Relaxed structures: MgNi6Ge6

Films of MgNi6Ge6 with (10-11) faces were cut to different thicknesses. Each has the bulk's composition, and bare surfaces. The in-plane lattice was held at the bulk's, and all atoms relaxed.

MgNi6Ge6 (P6/mmm), relaxed in r2SCAN:
{"group": "P6/mmm", "cell": {"a": 5.043, "c": 7.79}, "sites": [["Ge", "2c", "1/3", "2/3", 0], ["Ge", "2d", "1/3", "2/3", 0.5], ["Ge", "2e", 0, 0, 0.3397], ["Mg", "1a", 0, 0, 0], ["Ni", "6i", 0, 0.5, 0.2504]]}

MgNi6Ge6 (P6/mmm), relaxed in PBEsol:
{"group": "P6/mmm", "cell": {"a": 5.013, "c": 7.81}, "sites": [["Ge", "2c", "1/3", "2/3", 0], ["Ge", "2d", "1/3", "2/3", 0.5], ["Ge", "2e", 0, 0, 0.3399], ["Mg", "1a", 0, 0, 0], ["Ni", "6i", 0, 0.5, 0.2499]]}

MgNi6Ge6 (P6/mmm), relaxed in r2SCAN+rVV10:
{"group": "P6/mmm", "cell": {"a": 5.021, "c": 7.778}, "sites": [["Ge", "2c", "1/3", "2/3", 0], ["Ge", "2d", "1/3", "2/3", 0.5], ["Ge", "2e", 0, 0, 0.3398], ["Mg", "1a", 0, 0, 0], ["Ni", "6i", 0, 0.5, 0.2504]]}

The (10-11) surface of MgNi6Ge6 (P6/mmm), 3.8 Å film, relaxed in r2SCAN:
13
Lattice="5.0426 0 0 -2.5213 8.9303 0 0 0 15.5798" pbc="T T F"
Ge 2.521 3.654 5.602
Ni 0 2.872 6.266
Ge 0 0.744 6.951
Ni -1.26 4.771 7.211
Ni 1.26 4.771 7.211
Ge 0 6.762 7.282
Mg 2.521 2.105 7.79
Ge 2.521 6.379 8.297
Ni -1.261 8.37 8.369
Ni 1.261 8.37 8.369
Ge 0 3.467 8.629
Ni 0 1.339 9.313
Ge 2.521 0.556 9.978

The (10-11) surface of MgNi6Ge6 (P6/mmm), 3.8 Å film, relaxed in PBEsol:
13
Lattice="5.0128 0 0 -2.5064 8.9354 0 0 0 15.5798" pbc="T T F"
Ge 2.506 3.646 5.607
Ni 0 2.883 6.274
Ge 0 0.744 6.933
Ni -1.254 4.773 7.219
Ni 1.254 4.773 7.219
Ge 0 6.765 7.27
Mg 2.506 2.107 7.79
Ge 2.506 6.384 8.31
Ni -1.253 8.375 8.361
Ni 1.253 8.375 8.361
Ge 0 3.469 8.647
Ni 0 1.33 9.306
Ge 2.506 0.567 9.972

The (10-11) surface of MgNi6Ge6 (P6/mmm), 3.8 Å film, relaxed in r2SCAN+rVV10:
13
Lattice="5.0212 0 0 -2.5106 8.911 0 0 0 15.5798" pbc="T T F"
Ge 2.511 3.642 5.604
Ni 0 2.868 6.267
Ge 0 0.741 6.944
Ni -1.255 4.76 7.214
Ni 1.255 4.76 7.214
Ge 0 6.75 7.272
Mg 2.511 2.101 7.79
Ge 2.511 6.363 8.308
Ni -1.256 8.353 8.366
Ni 1.256 8.353 8.366
Ge 0 3.461 8.636
Ni 0 1.333 9.313
Ge 2.511 0.559 9.975

The (10-11) surface of MgNi6Ge6 (P6/mmm), 7.6 Å film, relaxed in r2SCAN:
26
Lattice="5.0426 0 0 -2.5213 8.9303 0 0 0 19.3737" pbc="T T F"
Ge 0 1.238 6.468
Ge 2.521 4.557 6.646
Ge 0 6.131 6.827
Ni 0 3.609 6.886
Ni -1.171 8.349 7.027
Ni 1.171 8.349 7.027
Mg 2.521 1.892 7.194
Ge 2.521 6.79 8.12
Ni -1.205 4.832 8.786
Ni 1.205 4.832 8.786
Ni 0 0.175 8.963
Ge 0 2.718 9.033
Ge 0 8.737 9.152
Ge 0 6.509 10.221
Ge 2.521 3.598 10.341
Ni 2.521 6.141 10.41
Ni 1.317 1.484 10.587
Ni 3.726 1.484 10.587
Ge 2.521 8.456 11.254
Mg 0 4.424 12.179
Ni -1.171 6.898 12.347
Ni 1.171 6.898 12.347
Ge 2.521 0.185 12.547
Ni 2.521 2.707 12.488
Ge 0 1.759 12.727
Ge 2.521 5.078 12.906

The (10-11) surface of MgNi6Ge6 (P6/mmm), 7.6 Å film, relaxed in PBEsol:
26
Lattice="5.0128 0 0 -2.5064 8.9354 0 0 0 19.3737" pbc="T T F"
Ge 0 1.277 6.472
Ge 2.506 4.587 6.622
Ni 0 3.639 6.886
Ge 0 6.171 6.856
Ni -1.167 8.379 7.038
Ni 1.167 8.379 7.038
Mg 2.506 1.952 7.38
Ge 2.506 6.828 8.16
Ni -1.204 4.836 8.778
Ni 1.204 4.836 8.778
Ni 0 0.221 8.949
Ge 0 2.732 9.036
Ge 0 8.741 9.169
Ge 0 6.514 10.204
Ge 2.506 3.587 10.337
Ni 2.506 6.099 10.424
Ni 1.303 1.483 10.596
Ni 3.71 1.483 10.596
Ge 2.506 8.427 11.213
Mg 0 4.368 11.993
Ni -1.167 6.876 12.335
Ni 1.167 6.876 12.335
Ge 2.506 0.149 12.518
Ni 2.506 2.68 12.488
Ge 0 1.732 12.752
Ge 2.506 5.042 12.901

The (10-11) surface of MgNi6Ge6 (P6/mmm), 7.6 Å film, relaxed in r2SCAN+rVV10:
26
Lattice="5.0212 0 0 -2.5106 8.911 0 0 0 19.3737" pbc="T T F"
Ge 0 1.244 6.47
Ge 2.511 4.553 6.64
Ge 0 6.124 6.837
Ni 0 3.609 6.888
Ni -1.167 8.336 7.031
Ni 1.167 8.336 7.031
Mg 2.511 1.907 7.258
Ge 2.511 6.781 8.127
Ni -1.201 4.821 8.786
Ni 1.201 4.821 8.786
Ni 0 0.178 8.964
Ge 0 2.713 9.033
Ge 0 8.718 9.157
Ge 0 6.495 10.217
Ge 2.511 3.59 10.341
Ni 2.511 6.124 10.41
Ni 1.309 1.481 10.588
Ni 3.712 1.481 10.588
Ge 2.511 8.433 11.247
Mg 0 4.396 12.115
Ni -1.167 6.877 12.342
Ni 1.167 6.877 12.342
Ge 2.511 0.178 12.537
Ni 2.511 2.693 12.486
Ge 0 1.749 12.734
Ge 2.511 5.059 12.904

The (10-11) surface of MgNi6Ge6 (P6/mmm), 11.4 Å film, relaxed in r2SCAN:
39
Lattice="5.0426 0 0 -2.5213 8.9303 0 0 0 23.1676" pbc="T T F"
Mg 2.521 1.381 5.931
Ge 0 1.204 6.51
Ni 0 3.656 6.872
Ge 2.521 4.021 6.933
Ge 0 6.095 6.921
Ni -1.206 8.209 7.001
Ni 1.206 8.209 7.001
Ge 2.521 6.768 8.277
Ni 0 0.299 8.833
Ni -1.221 4.814 8.827
Ni 1.221 4.814 8.827
Ge 0 2.672 8.97
Ge 0 8.845 9.006
Ge 0 6.589 10.206
Ge 2.521 3.44 10.273
Ni 2.521 5.92 10.634
Ni 1.261 1.431 10.655
Ni 3.782 1.431 10.655
Ge 2.521 8.298 10.957
Mg 0 4.211 11.584
Ge 2.521 0.123 12.21
Ni 2.521 2.502 12.534
Ni -1.261 6.99 12.512
Ni 1.261 6.99 12.512
Ge 2.521 4.981 12.894
Ge 0 1.832 12.961
Ge 0 5.75 14.197
Ge 2.521 8.507 14.162
Ni 1.221 3.608 14.341
Ni 3.821 3.608 14.341
Ni 0 8.122 14.335
Ge 2.521 1.654 14.89
Ni 1.206 0.212 16.167
Ni 3.836 0.212 16.167
Ge 0 2.326 16.246
Ge 2.521 4.401 16.234
Ni 0 4.765 16.296
Ge 0 7.218 16.658
Mg 2.521 7.04 17.236

The (10-11) surface of MgNi6Ge6 (P6/mmm), 11.4 Å film, relaxed in PBEsol:
39
Lattice="5.0128 0 0 -2.5064 8.9354 0 0 0 23.1676" pbc="T T F"
Mg 2.506 1.362 5.913
Ge 0 1.247 6.556
Ni 0 3.696 6.885
Ge 2.506 4.018 6.947
Ge 0 6.127 6.95
Ni -1.205 8.232 7.011
Ni 1.205 8.232 7.011
Ge 2.506 6.799 8.313
Ni 0 0.321 8.844
Ni -1.213 4.835 8.839
Ni 1.213 4.835 8.839
Ge 0 2.69 8.976
Ge 0 8.882 9.01
Ge 0 6.615 10.207
Ge 2.506 3.444 10.265
Ni 2.506 5.911 10.649
Ni 1.25 1.443 10.662
Ni 3.762 1.443 10.662
Ge 2.506 8.301 10.957
Mg 0 4.213 11.584
Ge 2.506 0.125 12.211
Ni 2.506 2.516 12.519
Ni -1.25 6.983 12.506
Ni 1.25 6.983 12.506
Ge 2.506 4.982 12.902
Ge 0 1.811 12.961
Ge 0 5.736 14.191
Ge 2.506 8.479 14.158
Ni 1.213 3.591 14.328
Ni 3.8 3.591 14.328
Ni 0 8.105 14.323
Ge 2.506 1.627 14.854
Ni 1.205 0.194 16.156
Ni 3.808 0.194 16.156
Ge 0 2.299 16.217
Ge 2.506 4.408 16.221
Ni 0 4.73 16.282
Ge 0 7.179 16.612
Mg 2.506 7.064 17.254

The (10-11) surface of MgNi6Ge6 (P6/mmm), 11.4 Å film, relaxed in r2SCAN+rVV10:
39
Lattice="5.0212 0 0 -2.5106 8.911 0 0 0 23.1676" pbc="T T F"
Mg 2.511 1.38 5.921
Ge 0 1.213 6.532
Ni 0 3.656 6.88
Ge 2.511 4.019 6.939
Ge 0 6.089 6.937
Ni -1.202 8.197 7.011
Ni 1.202 8.197 7.011
Ge 2.511 6.761 8.294
Ni 0 0.302 8.842
Ni -1.216 4.809 8.834
Ni 1.216 4.809 8.834
Ge 0 2.671 8.978
Ge 0 8.831 9.014
Ge 0 6.579 10.213
Ge 2.511 3.434 10.275
Ni 2.511 5.904 10.639
Ni 1.255 1.431 10.659
Ni 3.767 1.431 10.659
Ge 2.511 8.281 10.959
Mg 0 4.202 11.584
Ge 2.511 0.123 12.208
Ni 2.511 2.499 12.528
Ni -1.255 6.972 12.509
Ni 1.255 6.972 12.509
Ge 2.511 4.969 12.893
Ge 0 1.824 12.955
Ge 0 5.732 14.189
Ge 2.511 8.483 14.154
Ni 1.216 3.595 14.333
Ni 3.806 3.595 14.333
Ni 0 8.101 14.326
Ge 2.511 1.642 14.874
Ni 1.202 0.206 16.157
Ni 3.819 0.206 16.157
Ge 0 2.314 16.231
Ge 2.511 4.384 16.229
Ni 0 4.747 16.287
Ge 0 7.191 16.635
Mg 2.511 7.023 17.246
